Relaxed structures: MoNi3

Films of MoNi3 with (100) faces were cut to different thicknesses. Each has the bulk's composition, and bare surfaces. The in-plane lattice was held at the bulk's, and all atoms relaxed.

The (100) surface of MoNi3 (Pmmn), 4.2 Å film, relaxed in PBEsol (VASP):
8
Lattice="4.9639 0 0 0 4.4053 0 0 0 15.0896" pbc="T T F"
Ni 2.482 1.502 6.467
Ni 1.255 3.694 6.516
Ni 3.709 3.694 6.516
Mo 0 1.557 6.669
Mo 2.482 2.849 8.42
Ni 1.227 0.712 8.574
Ni 3.737 0.712 8.574
Ni 0 2.904 8.623

The (100) surface of MoNi3 (Pmmn), 6.3 Å film, relaxed in PBEsol (VASP):
12
Lattice="4.9639 0 0 0 4.4053 0 0 0 17.1791" pbc="T T F"
Ni 2.482 1.471 6.531
Mo 0 1.519 6.586
Ni 1.261 3.686 6.554
Ni 3.703 3.686 6.554
Ni 1.231 0.73 8.59
Ni 3.733 0.73 8.59
Ni 0 2.933 8.59
Mo 2.482 2.896 8.59
Mo 0 1.519 10.593
Ni 2.482 1.471 10.648
Ni 1.261 3.686 10.625
Ni 3.703 3.686 10.625

The (100) surface of MoNi3 (Pmmn), 8.4 Å film, relaxed in PBEsol (VASP):
16
Lattice="4.9639 0 0 0 4.4053 0 0 0 19.2687" pbc="T T F"
Ni 2.482 1.442 6.533
Ni 1.261 3.666 6.537
Ni 3.703 3.666 6.537
Mo 0 1.517 6.594
Mo 2.482 2.879 8.548
Ni 1.234 0.707 8.608
Ni 3.73 0.707 8.608
Ni 0 2.911 8.588
Mo 0 1.527 10.72
Ni 2.482 1.495 10.68
Ni 1.248 3.698 10.66
Ni 3.716 3.698 10.66
Ni 1.221 0.739 12.731
Ni 3.743 0.739 12.731
Mo 2.482 2.888 12.675
Ni 0 2.964 12.736
